Tetragonal Al2Pd3Zn from first principles

Al2Pd3Zn was derived from Mg2Pd3Zn (P4/mmm) by replacing Mg by Al.

Method
The geometry is from r2SCAN (500 eV cutoff) under symmetry constraints. Values from the hybrid HSE06 and PBEsol follow a separate relaxation.

Computing times, on virtual CPUs of a shared AMD EPYC server
Method | k-points | One run
r2SCAN | 12×12×4 | 60 s on 1 CPU
PBEsol | 12×12×4 | 25 s on 1 CPU
r2SCAN+SOC | 12×12×4 | 92 s on 1 CPU
HSE06 | 10×10×3 | 61 s on 2 CPUs
One run is the wall time to compute the 6-atom cell from scratch, at fixed geometry with those k-points, plus any analysis of its bands, orbitals and charges, which differs between methods.

HSE06 tends to make a metal's bands too wide and its moments too large, so a GGA is often nearer to measurement. The density of states is a broadened average over interpolated bands, and can be 20% or more from the value at the Fermi level itself.

Structure
data_Al2Pd3Zn
_symmetry_space_group_name_H-M 'P4/mmm'
_symmetry_Int_Tables_number 123
_cell_length_a 3.044
_cell_length_b 3.044
_cell_length_c 9.138
_cell_angle_alpha 90
_cell_angle_beta 90
_cell_angle_gamma 90
loop_
_atom_site_label
_atom_site_fract_x
_atom_site_fract_y
_atom_site_fract_z
Al1 0 0 0.1689
Zn1 0 0 0.5
Pd1 0.5 0.5 0
Pd2 0.5 0.5 0.3283

Properties
Formation energy (eV/atom): r2SCAN gives −0.807, HSE06 gives −0.949, PBEsol gives −0.799
Volume per atom (Å³): r2SCAN gives 14.11, HSE06 gives 14.21, PBEsol gives 13.96
Bulk modulus (GPa): HSE06 gives 155, PBEsol gives 168
Density of states at E_F (states/eV per atom): r2SCAN gives 0.32, HSE06 gives 0.28, PBEsol gives 0.34
Shear modulus (GPa): HSE06 gives 58, PBEsol gives 54
Debye temperature from elasticity (K): HSE06 gives 360, PBEsol gives 348

It has no band gap in r2SCAN, and the states at the Fermi level are mainly Al p and Pd d. It has none in HSE06 either. The machine-learned potential MACE-MPA-0 has no result, as it relaxes the crystal to another structure.

Stability
At 0 K, r2SCAN finds no imaginary vibration at the zone centre.